Relaxed structures: Cu2S

Biaxial strain was applied to Cu2S in the (001) plane. Positive strain is tensile. The atoms and the rest of the lattice relaxed, so that the only stress is the imposed one.

Cu2S (Pn-3m), unstable to distortion according to a learned potential, relaxed in PBEsol (GPAW):
{"group": "Pn-3m", "origin": 2, "cell": {"a": 4.894}, "sites": [["Cu", "4c", 0, 0, 0.5], ["S", "2a", 0.25, 0.25, 0.25]]}

Cu2S (Pn-3m), -3% biaxial strain in the (001) plane, relaxed in r2SCAN (VASP):
{"group": "P4_2/nnm", "origin": 2, "cell": {"a": 4.761, "c": 5.185}, "sites": [["Cu", "4f", 0, 0, 0], ["S", "2b", 0.25, 0.75, 0.75]]}

Cu2S (Pn-3m), -3% biaxial strain in the (001) plane, relaxed in PBEsol (GPAW):
{"group": "P4_2/nnm", "origin": 2, "cell": {"a": 4.747, "c": 5.174}, "sites": [["Cu", "4f", 0, 0, 0], ["S", "2b", 0.25, 0.75, 0.75]]}

Cu2S (Pn-3m), -3% biaxial strain in the (001) plane, relaxed in LDA (VASP):
{"group": "P4_2/nnm", "origin": 2, "cell": {"a": 4.682, "c": 5.109}, "sites": [["Cu", "4f", 0, 0, 0], ["S", "2b", 0.25, 0.75, 0.75]]}

Cu2S (Pn-3m), -1.5% biaxial strain in the (001) plane, relaxed in r2SCAN (VASP):
{"group": "P4_2/nnm", "origin": 2, "cell": {"a": 4.835, "c": 5.043}, "sites": [["Cu", "4f", 0, 0, 0], ["S", "2b", 0.25, 0.75, 0.75]]}

Cu2S (Pn-3m), -1.5% biaxial strain in the (001) plane, relaxed in PBEsol (GPAW):
{"group": "P4_2/nnm", "origin": 2, "cell": {"a": 4.82, "c": 5.035}, "sites": [["Cu", "4f", 0, 0, 0], ["S", "2b", 0.25, 0.75, 0.75]]}

Cu2S (Pn-3m), -1.5% biaxial strain in the (001) plane, relaxed in LDA (VASP):
{"group": "P4_2/nnm", "origin": 2, "cell": {"a": 4.754, "c": 4.97}, "sites": [["Cu", "4f", 0, 0, 0], ["S", "2b", 0.25, 0.75, 0.75]]}

Cu2S (Pn-3m), +1.5% biaxial strain in the (001) plane, relaxed in r2SCAN (VASP):
{"group": "P4_2/nnm", "origin": 2, "cell": {"a": 4.982, "c": 4.76}, "sites": [["Cu", "4f", 0, 0, 0], ["S", "2b", 0.25, 0.75, 0.75]]}

Cu2S (Pn-3m), +1.5% biaxial strain in the (001) plane, relaxed in PBEsol (GPAW):
{"group": "P4_2/nnm", "origin": 2, "cell": {"a": 4.967, "c": 4.751}, "sites": [["Cu", "4f", 0, 0, 0], ["S", "2b", 0.25, 0.75, 0.75]]}

Cu2S (Pn-3m), +1.5% biaxial strain in the (001) plane, relaxed in LDA (VASP):
{"group": "P4_2/nnm", "origin": 2, "cell": {"a": 4.899, "c": 4.683}, "sites": [["Cu", "4f", 0, 0, 0], ["S", "2b", 0.25, 0.75, 0.75]]}

Cu2S (Pn-3m), +3% biaxial strain in the (001) plane, relaxed in r2SCAN (VASP):
{"group": "P4_2/nnm", "origin": 2, "cell": {"a": 5.056, "c": 4.617}, "sites": [["Cu", "4f", 0, 0, 0], ["S", "2b", 0.25, 0.75, 0.75]]}

Cu2S (Pn-3m), +3% biaxial strain in the (001) plane, relaxed in PBEsol (GPAW):
{"group": "P4_2/nnm", "origin": 2, "cell": {"a": 5.04, "c": 4.607}, "sites": [["Cu", "4f", 0, 0, 0], ["S", "2b", 0.25, 0.75, 0.75]]}

Cu2S (Pn-3m), +3% biaxial strain in the (001) plane, relaxed in LDA (VASP):
{"group": "P4_2/nnm", "origin": 2, "cell": {"a": 4.972, "c": 4.541}, "sites": [["Cu", "4f", 0, 0, 0], ["S", "2b", 0.25, 0.75, 0.75]]}

Cu2S (Pn-3m), +3% biaxial strain in the (001) plane, other dimensions held, relaxed in r2SCAN (VASP):
{"group": "P4_2/nnm", "origin": 2, "cell": {"a": 5.056, "c": 4.909}, "sites": [["Cu", "4f", 0, 0, 0], ["S", "2b", 0.25, 0.75, 0.75]]}

Cu2S (Pn-3m), +3% biaxial strain in the (001) plane, other dimensions held, relaxed in PBEsol (GPAW):
{"group": "P4_2/nnm", "origin": 2, "cell": {"a": 5.04, "c": 4.894}, "sites": [["Cu", "4f", 0, 0, 0], ["S", "2b", 0.25, 0.75, 0.75]]}

Cu2S (Pn-3m), +3% biaxial strain in the (001) plane, other dimensions held, relaxed in LDA (VASP):
{"group": "P4_2/nnm", "origin": 2, "cell": {"a": 4.972, "c": 4.827}, "sites": [["Cu", "4f", 0, 0, 0], ["S", "2b", 0.25, 0.75, 0.75]]}
